Relaxed structures: ZrGeO4

Films of ZrGeO4 with (101) faces were cut to different thicknesses. Each has the bulk's composition, and bare surfaces. The in-plane lattice was held at the bulk's, and all atoms relaxed.

The (101) surface of ZrGeO4 (I41/a), 4.4 Å film, relaxed in HSE06 (VASP):
12
Lattice="4.8629 0 0 -2.4314 5.8096 0 0 0 16.3769" pbc="T T F"
O 1.489 2.566 6.157
O 0.273 5.639 6.226
Ge 2.35 1.337 7.023
Zr 0.127 3.84 7.008
O 4.022 1.866 7.489
O -1.68 4.366 7.767
O 1.68 1.092 8.61
O 0.841 3.592 8.888
Zr -0.127 1.619 9.369
Ge 2.512 4.121 9.354
O 3.374 2.892 10.22
O 2.158 5.628 10.151

The (101) surface of ZrGeO4 (I41/a), 4.4 Å film, relaxed in PBEsol (VASP):
12
Lattice="4.8686 0 0 -2.4343 5.8028 0 0 0 16.3769" pbc="T T F"
O 1.488 2.579 6.149
O 0.28 5.637 6.208
Ge 2.35 1.343 7.023
Zr 0.134 3.845 7.017
O 4.045 1.865 7.476
O -1.699 4.369 7.747
O 1.699 1.083 8.63
O 0.824 3.587 8.901
Zr -0.134 1.607 9.36
Ge 2.518 4.109 9.354
O 3.38 2.872 10.228
O 2.154 5.617 10.169

The (101) surface of ZrGeO4 (I41/a), 4.4 Å film, relaxed in r2SCAN (VASP):
12
Lattice="4.8788 0 0 -2.4394 5.8303 0 0 0 16.3769" pbc="T T F"
O 1.5 2.576 6.155
O 0.284 5.66 6.217
Ge 2.361 1.339 7.025
Zr 0.131 3.855 7.004
O 4.042 1.871 7.484
O -1.695 4.389 7.754
O 1.695 1.089 8.623
O 0.837 3.607 8.893
Zr -0.131 1.622 9.372
Ge 2.518 4.138 9.352
O 3.379 2.901 10.222
O 2.155 5.647 10.16

The (101) surface of ZrGeO4 (I41/a), 8.8 Å film, relaxed in HSE06 (VASP):
24
Lattice="4.8629 0 0 -2.4314 5.8096 0 0 0 20.7963" pbc="T T F"
O 1.418 2.051 6.279
O 0.652 5.508 6.728
Zr 0.147 3.581 6.854
O -1.695 4.507 7.105
Ge 2.386 1.144 7.42
O 3.858 2.073 7.921
O 1.166 3.411 8.532
Ge 2.525 4.585 8.701
O 1.537 0.813 8.986
O 1.646 5.795 9.634
Zr -0.02 2.047 9.841
O -1.073 4.027 9.782
O 1.073 3.473 11.014
Zr 0.02 5.454 10.955
O 3.217 1.705 11.162
O 0.894 0.878 11.811
Ge 2.338 2.915 12.096
O -1.166 4.089 12.265
O 1.005 5.428 12.875
Ge 0.045 0.547 13.376
O 1.695 2.994 13.691
Zr -0.147 3.919 13.942
O -0.652 1.993 14.068
O -1.418 5.45 14.517

The (101) surface of ZrGeO4 (I41/a), 8.8 Å film, relaxed in PBEsol (VASP):
24
Lattice="4.8686 0 0 -2.4343 5.8028 0 0 0 20.7963" pbc="T T F"
O 1.438 2 6.266
O 0.728 5.469 6.796
Zr 0.192 3.539 6.884
O -1.665 4.472 7.049
Ge 2.412 1.124 7.438
O 3.897 2.056 7.938
O 1.238 3.355 8.55
Ge 2.566 4.613 8.662
O 1.524 0.753 8.992
O 1.654 5.782 9.651
O -1.038 4.012 9.754
Zr -0.012 2.048 9.864
Zr 0.012 5.443 10.932
O 1.038 3.48 11.042
O 3.215 1.71 11.145
O 0.911 0.936 11.804
Ge 2.302 2.879 12.134
O -1.238 4.137 12.246
O 0.972 5.436 12.858
Ge 0.023 0.565 13.358
O 1.665 3.019 13.747
Zr -0.192 3.953 13.912
O -0.728 2.023 14
O -1.438 5.492 14.53

The (101) surface of ZrGeO4 (I41/a), 8.8 Å film, relaxed in r2SCAN (VASP):
24
Lattice="4.8788 0 0 -2.4394 5.8303 0 0 0 20.7963" pbc="T T F"
O 1.433 2.035 6.27
O 0.682 5.514 6.747
Zr 0.162 3.578 6.851
O -1.692 4.513 7.079
Ge 2.405 1.137 7.425
O 3.883 2.073 7.922
O 1.191 3.406 8.533
Ge 2.542 4.608 8.683
O 1.544 0.796 8.992
O 1.653 5.811 9.635
O -1.068 4.038 9.77
Zr -0.015 2.054 9.851
Zr 0.015 5.474 10.946
O 1.068 3.49 11.026
O 3.226 1.716 11.161
O 0.896 0.901 11.804
Ge 2.337 2.919 12.113
O -1.191 4.122 12.264
O 0.996 5.454 12.874
Ge 0.034 0.56 13.371
O 1.692 3.014 13.718
Zr -0.162 3.949 13.945
O -0.682 2.014 14.049
O -1.433 5.492 14.527

The (101) surface of ZrGeO4 (I41/a), 13.3 Å film, relaxed in HSE06 (VASP):
36
Lattice="4.8629 0 0 -2.4314 5.8096 0 0 0 25.2158" pbc="T T F"
O 1.412 2.083 6.269
O 0.627 5.519 6.666
Zr 0.125 3.594 6.834
O -1.7 4.531 7.15
Ge 2.376 1.147 7.393
O 3.835 2.09 7.906
O 1.11 3.45 8.534
Ge 2.499 4.593 8.73
O 1.521 0.824 8.952
O 4.019 0.011 9.599
Zr -0.016 2.05 9.833
O -1.148 4.031 9.878
O 1.08 3.49 11.012
Zr 0.018 5.461 10.959
O 3.233 1.75 11.228
O 0.829 0.898 11.577
Ge 2.412 3.069 12.075
O -1.146 4.194 12.468
O 1.146 5.35 12.748
Ge 0.02 0.664 13.141
O 1.602 2.835 13.639
O -0.801 1.984 13.988
O 1.352 0.244 14.204
Zr -0.018 4.082 14.257
O 1.148 5.512 15.338
Zr 2.447 1.683 15.383
O 3.275 3.723 15.617
O 0.911 2.91 16.264
Ge 2.364 4.95 16.485
O 1.321 0.284 16.682
O 3.46 1.644 17.31
Ge 0.056 2.586 17.822
O 1.7 5.012 18.065
Zr 2.306 0.14 18.382
O -0.627 4.024 18.55
O 1.02 1.651 18.947

The (101) surface of ZrGeO4 (I41/a), 13.3 Å film, relaxed in PBEsol (VASP):
36
Lattice="4.8686 0 0 -2.4343 5.8028 0 0 0 25.2158" pbc="T T F"
O 1.423 2.04 6.25
O 0.684 5.485 6.68
Zr 0.155 3.559 6.836
O -1.677 4.514 7.111
Ge 2.39 1.117 7.397
O 3.853 2.08 7.913
O 1.144 3.414 8.534
Ge 2.531 4.609 8.706
O 1.504 0.768 8.954
O 4.012 0.01 9.594
Zr -0.018 2.046 9.837
O -1.145 4.007 9.884
O 1.068 3.484 11.007
Zr 0.016 5.448 10.954
O 3.243 1.734 11.227
O 0.838 0.903 11.565
Ge 2.413 3.067 12.076
O -1.147 4.205 12.472
O 1.147 5.327 12.744
Ge 0.021 0.662 13.14
O 1.597 2.827 13.651
O -0.809 1.995 13.989
O 1.366 0.245 14.209
Zr -0.016 4.084 14.262
O 1.145 5.524 15.332
Zr 2.453 1.683 15.379
O 3.291 3.719 15.621
O 0.93 2.961 16.262
Ge 2.338 4.923 16.51
O 1.291 0.315 16.682
O 3.45 1.65 17.303
Ge 0.044 2.612 17.819
O 1.677 5.018 18.105
Zr 2.279 0.17 18.379
O -0.684 4.047 18.536
O 1.011 1.689 18.966

The (101) surface of ZrGeO4 (I41/a), 13.3 Å film, relaxed in r2SCAN (VASP):
36
Lattice="4.8788 0 0 -2.4394 5.8303 0 0 0 25.2158" pbc="T T F"
O 1.423 2.077 6.247
O 0.652 5.534 6.659
Zr 0.136 3.6 6.814
O -1.698 4.549 7.12
Ge 2.39 1.144 7.384
O 3.852 2.098 7.895
O 1.124 3.457 8.52
Ge 2.513 4.619 8.708
O 1.524 0.814 8.946
O 4.028 0.013 9.587
Zr -0.017 2.06 9.827
O -1.153 4.044 9.869
O 1.079 3.502 11.005
Zr 0.016 5.481 10.95
O 3.245 1.756 11.222
O 0.833 0.903 11.571
Ge 2.419 3.083 12.073
O -1.15 4.212 12.47
O 1.15 5.365 12.746
Ge 0.02 0.664 13.143
O 1.606 2.844 13.644
O -0.805 1.991 13.993
O 1.36 0.245 14.211
Zr -0.016 4.096 14.265
O 1.153 5.533 15.347
Zr 2.457 1.687 15.389
O 3.29 3.734 15.629
O 0.916 2.933 16.27
Ge 2.365 4.958 16.507
O 1.315 0.29 16.696
O 3.466 1.649 17.321
Ge 0.05 2.603 17.832
O 1.698 5.028 18.096
Zr 2.304 0.147 18.402
O -0.652 4.043 18.556
O 1.017 1.67 18.969
